Relaxed structures: Cd18SnSe17

A second Sn atom was put on Se sites at different distances from the first, in Sn-doped CdSe. All runs used one cell of 36 atoms, in which the atoms and the lattice relaxed.

Cd18SnSe17 (R3m), spin-polarized, relaxed in r2SCAN:
{"group": "R3m", "cell": {"a": 13.072, "c": 21.362}, "sites": [["Cd", "3a", 0, 0, 0.2303], ["Cd", "3a", 0, 0, 0.5549], ["Cd", "3a", 0, 0, 0.8883], ["Cd", "9b", 0.218, 0.436, 0.7188], ["Cd", "9b", 0.2216, 0.4431, 0.0574], ["Cd", "9b", 0.2216, 0.1108, 0.7214], ["Cd", "18c", 0.0001, 0.3322, 0.2216], ["Se", "3a", 0, 0, 0.4301], ["Se", "3a", 0, 0, 0.7629], ["Se", "9b", 0.2207, 0.4414, 0.9327], ["Se", "9b", 0.2215, 0.443, 0.5942], ["Se", "9b", 0.2222, 0.1111, 0.5964], ["Se", "18c", 0.0023, 0.334, 0.4303], ["Sn", "3a", 0, 0, 0.0987]]}

Cd18SnSe17 (R3m), spin-polarized, relaxed in PBEsol:
{"group": "R3m", "cell": {"a": 12.982, "c": 21.147}, "sites": [["Cd", "3a", 0, 0, 0.2225], ["Cd", "3a", 0, 0, 0.5662], ["Cd", "3a", 0, 0, 0.8874], ["Cd", "9b", 0.2166, 0.4333, 0.0539], ["Cd", "9b", 0.2206, 0.1103, 0.0544], ["Cd", "9b", 0.2218, 0.4436, 0.3896], ["Cd", "18c", 0.0009, 0.334, 0.555], ["Se", "3a", 0, 0, 0.097], ["Se", "3a", 0, 0, 0.7623], ["Se", "9b", 0.2204, 0.4409, 0.2644], ["Se", "9b", 0.2215, 0.1107, 0.9294], ["Se", "9b", 0.2217, 0.4434, 0.929], ["Se", "18c", 0.0002, 0.3365, 0.4301], ["Sn", "3a", 0, 0, 0.4309]]}

Cd9SnSe8 (Cm), close pair, relaxed in r2SCAN:
{"group": "Cm", "cell": {"a": 16.573, "b": 12.805, "c": 10.065, "beta": 102.27}, "sites": [["Cd", "2a", 0.1013, 0.5, 0.8124], ["Cd", "2a", 0.1164, 0.5, 0.4404], ["Cd", "2a", 0.2198, 0, 0.1034], ["Cd", "2a", 0.2565, 0, 0.6972], ["Cd", "2a", 0.3929, 0.5, 0.4489], ["Cd", "2a", 0.4455, 0.5, 0.0466], ["Cd", "4b", 0.0541, 0.1726, 0.7713], ["Cd", "4b", 0.0953, 0.172, 0.3727], ["Cd", "4b", 0.2314, 0.3295, 0.1327], ["Cd", "4b", 0.2872, 0.3244, 0.7277], ["Cd", "4b", 0.3725, 0.159, 0.4421], ["Cd", "4b", 0.458, 0.1443, 0.0543], ["Se", "2a", 0.0905, 0, 0.2237], ["Se", "2a", 0.1416, 0, 0.8426], ["Se", "2a", 0.2715, 0.5, 0.5839], ["Se", "2a", 0.3243, 0.5, 0.1845], ["Se", "4b", 0.0981, 0.3491, 0.2413], ["Se", "4b", 0.1676, 0.3181, 0.8673], ["Se", "4b", 0.2402, 0.1736, 0.5477], ["Se", "4b", 0.325, 0.1581, 0.1735], ["Se", "4b", 0.4317, 0.3209, 0.9041], ["Se", "4b", 0.4769, 0.3242, 0.5117], ["Sn", "2a", 0.4235, 0, 0.8166], ["Sn", "2a", 0.4791, 0, 0.568]]}

Cd9SnSe8 (Cm), close pair, relaxed in PBEsol:
{"group": "Cm", "cell": {"a": 16.44, "b": 12.632, "c": 9.992, "beta": 102.34}, "sites": [["Cd", "2a", 0.0993, 0.5, 0.8177], ["Cd", "2a", 0.12, 0.5, 0.4377], ["Cd", "2a", 0.2201, 0, 0.105], ["Cd", "2a", 0.2511, 0, 0.6928], ["Cd", "2a", 0.3945, 0.5, 0.4497], ["Cd", "2a", 0.4454, 0.5, 0.0448], ["Cd", "4b", 0.0527, 0.1734, 0.7724], ["Cd", "4b", 0.0939, 0.1724, 0.3716], ["Cd", "4b", 0.2329, 0.329, 0.1333], ["Cd", "4b", 0.2872, 0.3243, 0.7295], ["Cd", "4b", 0.372, 0.1564, 0.4433], ["Cd", "4b", 0.4585, 0.1369, 0.0527], ["Se", "2a", 0.0902, 0, 0.2228], ["Se", "2a", 0.1404, 0, 0.8446], ["Se", "2a", 0.2734, 0.5, 0.585], ["Se", "2a", 0.3257, 0.5, 0.1856], ["Se", "4b", 0.099, 0.3496, 0.2398], ["Se", "4b", 0.1677, 0.3176, 0.8685], ["Se", "4b", 0.2393, 0.1746, 0.5466], ["Se", "4b", 0.3266, 0.1571, 0.1745], ["Se", "4b", 0.4314, 0.3178, 0.9061], ["Se", "4b", 0.477, 0.3222, 0.5126], ["Sn", "2a", 0.4196, 0, 0.8081], ["Sn", "2a", 0.4833, 0, 0.5652]]}

Cd9SnSe8 (Cm), middle pair, relaxed in r2SCAN:
{"group": "Cm", "cell": {"a": 16.587, "b": 12.149, "c": 10.702, "beta": 104.73}, "sites": [["Cd", "2a", 0.0509, 0, 0.9676], ["Cd", "2a", 0.1077, 0, 0.5422], ["Cd", "2a", 0.2385, 0.5, 0.2804], ["Cd", "2a", 0.2741, 0.5, 0.8827], ["Cd", "2a", 0.3775, 0, 0.5945], ["Cd", "2a", 0.4394, 0, 0.2405], ["Cd", "4b", 0.0602, 0.3675, 0.9096], ["Cd", "4b", 0.1149, 0.3311, 0.555], ["Cd", "4b", 0.2123, 0.1773, 0.2731], ["Cd", "4b", 0.3005, 0.1385, 0.9067], ["Cd", "4b", 0.3934, 0.3381, 0.6116], ["Cd", "4b", 0.446, 0.3259, 0.2173], ["Se", "2a", 0.0107, 0.5, 0.4971], ["Se", "2a", 0.2303, 0, 0.4215], ["Se", "2a", 0.3505, 0.5, 0.1381], ["Se", "2a", 0.4036, 0.5, 0.7806], ["Se", "4b", 0.0056, 0.1701, 0.4718], ["Se", "4b", 0.0674, 0.2038, 0.099], ["Se", "4b", 0.1849, 0.309, 0.8103], ["Se", "4b", 0.2438, 0.3349, 0.4486], ["Se", "4b", 0.3361, 0.1662, 0.1571], ["Se", "4b", 0.4072, 0.1639, 0.7642], ["Sn", "2a", 0.0759, 0.5, 0.1387], ["Sn", "2a", 0.1571, 0, 0.8071]]}

Cd9SnSe8 (Cm), middle pair, relaxed in PBEsol:
{"group": "Cm", "cell": {"a": 16.44, "b": 12.001, "c": 10.607, "beta": 104.72}, "sites": [["Cd", "2a", 0.0508, 0, 0.9725], ["Cd", "2a", 0.107, 0, 0.5393], ["Cd", "2a", 0.2407, 0.5, 0.2797], ["Cd", "2a", 0.273, 0.5, 0.8809], ["Cd", "2a", 0.3778, 0, 0.5954], ["Cd", "2a", 0.4384, 0, 0.2409], ["Cd", "4b", 0.0607, 0.3711, 0.9094], ["Cd", "4b", 0.1152, 0.331, 0.5557], ["Cd", "4b", 0.2124, 0.1781, 0.2736], ["Cd", "4b", 0.2994, 0.1347, 0.9056], ["Cd", "4b", 0.3938, 0.3382, 0.6123], ["Cd", "4b", 0.4466, 0.3251, 0.2159], ["Se", "2a", 0.0105, 0.5, 0.4966], ["Se", "2a", 0.2305, 0, 0.4219], ["Se", "2a", 0.351, 0.5, 0.1362], ["Se", "2a", 0.4045, 0.5, 0.7825], ["Se", "4b", 0.0051, 0.1705, 0.4709], ["Se", "4b", 0.0682, 0.2065, 0.0987], ["Se", "4b", 0.1848, 0.307, 0.8102], ["Se", "4b", 0.2441, 0.336, 0.4492], ["Se", "4b", 0.3355, 0.1662, 0.1562], ["Se", "4b", 0.4074, 0.1638, 0.7653], ["Sn", "2a", 0.0766, 0.5, 0.1423], ["Sn", "2a", 0.1537, 0, 0.8052]]}

Cd9SnSe8 (R3m), far pair, spin-polarized, relaxed in PBEsol (doubtful):
{"group": "R3m", "cell": {"a": 12.794, "c": 21.847}, "sites": [["Cd", "3a", 0, 0, 0.2262], ["Cd", "3a", 0, 0, 0.5664], ["Cd", "3a", 0, 0, 0.8851], ["Cd", "9b", 0.2195, 0.4389, 0.3933], ["Cd", "9b", 0.2204, 0.4408, 0.7107], ["Cd", "9b", 0.2217, 0.4433, 0.0499], ["Cd", "18c", 0.0002, 0.3394, 0.8866], ["Se", "3a", 0, 0, 0.7638], ["Se", "9b", 0.2199, 0.4399, 0.9311], ["Se", "9b", 0.22, 0.44, 0.2719], ["Se", "9b", 0.2205, 0.441, 0.5908], ["Se", "18c", 0.0026, 0.3292, 0.0982], ["Sn", "3a", 0, 0, 0.1027], ["Sn", "3a", 0, 0, 0.443]]}
